Computed properties of GdPdSn (P-62m)

GdPdSn was modelled from GdPdAl (P-62m) by replacing Al by Sn.

Our DFT code relaxed the cell in PBEsol, with our DFT code's soft PAW datasets, plane waves to 420 eV, Gaussian smearing of 0.1 eV. A copy was also relaxed with the hybrid HSE06 (our DFT code) and the machine-learned potential MACE-MPA-0.

Computing times, on virtual CPUs of a shared AMD EPYC server
Method | k-points | One run
PBEsol (our DFT code) | 5×5×7 | 95 s on 1 CPU
r2SCAN (our DFT code) | 5×5×7 | 90 s on 1 CPU
MVS (VASP) | 5×5×7 | not given
HSE06 (our DFT code) | 5×5×7 | 81 s on 16 CPUs
HISS (our DFT code) | 5×5×7 | 3.5 min on 16 CPUs
MACE-MPA-0 | n/a | under 1 s on 1 CPU
One run is the wall time to compute the 9-atom cell from scratch, at fixed geometry with those k-points, plus any analysis of its bands, orbitals and charges, which differs between methods.

PBEsol: Without U the 4f levels lie too near the Fermi level. HSE06: An open 4f shell can settle in one of several states, which need not be the lowest. HSE06 tends to make a metal's bands too wide and its moments too large, so a GGA is often nearer to measurement. The density of states is a broadened average over interpolated bands, and can be 20% or more from the value at the Fermi level itself. Bulk GdPdSn was computed with parallel spins. At its relaxed geometry under PBEsol, the lower of two antiparallel starts ends within 15 meV per magnetic atom, so the true order is left open.

Property | Method and value
Formation energy (eV/atom) | PBEsol gives −0.984, HSE06 gives −1.050, MACE-MPA-0 gives −0.942
Spin moment per atom (μB) | PBEsol gives 2.37, HSE06 gives 2.40
Volume per atom (Å³) | PBEsol gives 21.45, HSE06 gives 22.10, MACE-MPA-0 gives 22.75
Bulk modulus (GPa) | PBEsol gives 102, HSE06 gives 98, MACE-MPA-0 gives 94
Density of states at E_F (states/eV per atom) | PBEsol gives 0.35, HSE06 gives 0.27

It has no band gap in PBEsol. It has none in HSE06 or HISS either.

At 0 K, PBEsol finds no imaginary vibration at the zone centre.

The crystal is hexagonal (P-62m). Its primitive cell in fractional coordinates:
a, b, c = 7.459, 7.459, 4.008 Å; α, β, γ = 90°, 90°, 120°
Sn 0 0.2558 0.5
Sn 0.2558 0 0.5
Sn 0.7442 0.7442 0.5
Pd 0 0 0
Pd 0.6667 0.3333 0.5
Pd 0.3333 0.6667 0.5
Gd 0 0.5901 0
Gd 0.5901 0 0
Gd 0.4099 0.4099 0